Relaxed structures: MgRh6Pt

Hydrostatic pressure was applied to MgRh6Pt. The atoms and the lattice relaxed at each pressure.

MgRh6Pt (C2/m), relaxed in r2SCAN (VASP):
{"group": "C2/m", "cell": {"a": 8.551, "b": 3.855, "c": 7.71, "beta": 116.95}, "sites": [["Mg", "2a", 0, 0, 0], ["Pt", "2c", 0, 0, 0.5], ["Rh", "4i", 0.0018, 0.5, 0.7482], ["Rh", "4i", 0.2469, 0, 0.371], ["Rh", "4i", 0.2497, 0.5, 0.1234]]}

MgRh6Pt (C2/m), at 2.5 GPa, relaxed in r2SCAN (VASP):
{"group": "C2/m", "cell": {"a": 8.522, "b": 3.841, "c": 7.683, "beta": 116.95}, "sites": [["Mg", "2a", 0, 0, 0], ["Pt", "2c", 0, 0, 0.5], ["Rh", "4i", 0.0017, 0.5, 0.7484], ["Rh", "4i", 0.2468, 0, 0.3708], ["Rh", "4i", 0.2496, 0.5, 0.1232]]}

MgRh6Pt (C2/m), at 2.5 GPa, relaxed in PBEsol (VASP):
{"group": "C2/m", "cell": {"a": 8.478, "b": 3.817, "c": 7.636, "beta": 116.92}, "sites": [["Mg", "2a", 0, 0, 0], ["Pt", "2c", 0, 0, 0.5], ["Rh", "4i", 0.0017, 0.5, 0.7474], ["Rh", "4i", 0.2472, 0, 0.3718], ["Rh", "4i", 0.25, 0.5, 0.1238]]}

MgRh6Pt (C2/m), at 5 GPa, relaxed in r2SCAN (VASP):
{"group": "C2/m", "cell": {"a": 8.494, "b": 3.829, "c": 7.658, "beta": 116.95}, "sites": [["Mg", "2a", 0, 0, 0], ["Pt", "2c", 0, 0, 0.5], ["Rh", "4i", 0.0016, 0.5, 0.7487], ["Rh", "4i", 0.2467, 0, 0.3706], ["Rh", "4i", 0.2494, 0.5, 0.123]]}

MgRh6Pt (C2/m), at 5 GPa, relaxed in PBEsol (VASP):
{"group": "C2/m", "cell": {"a": 8.451, "b": 3.805, "c": 7.612, "beta": 116.92}, "sites": [["Mg", "2a", 0, 0, 0], ["Pt", "2c", 0, 0, 0.5], ["Rh", "4i", 0.0016, 0.5, 0.7477], ["Rh", "4i", 0.2471, 0, 0.3716], ["Rh", "4i", 0.2498, 0.5, 0.1236]]}

MgRh6Pt (C2/m), at 7.5 GPa, relaxed in r2SCAN (VASP):
{"group": "C2/m", "cell": {"a": 8.467, "b": 3.817, "c": 7.634, "beta": 116.94}, "sites": [["Mg", "2a", 0, 0, 0], ["Pt", "2c", 0, 0, 0.5], ["Rh", "4i", 0.0015, 0.5, 0.749], ["Rh", "4i", 0.2466, 0, 0.3705], ["Rh", "4i", 0.2493, 0.5, 0.1228]]}

MgRh6Pt (C2/m), at 7.5 GPa, relaxed in PBEsol (VASP):
{"group": "C2/m", "cell": {"a": 8.425, "b": 3.794, "c": 7.588, "beta": 116.92}, "sites": [["Mg", "2a", 0, 0, 0], ["Pt", "2c", 0, 0, 0.5], ["Rh", "4i", 0.0015, 0.5, 0.7479], ["Rh", "4i", 0.247, 0, 0.3715], ["Rh", "4i", 0.2497, 0.5, 0.1234]]}
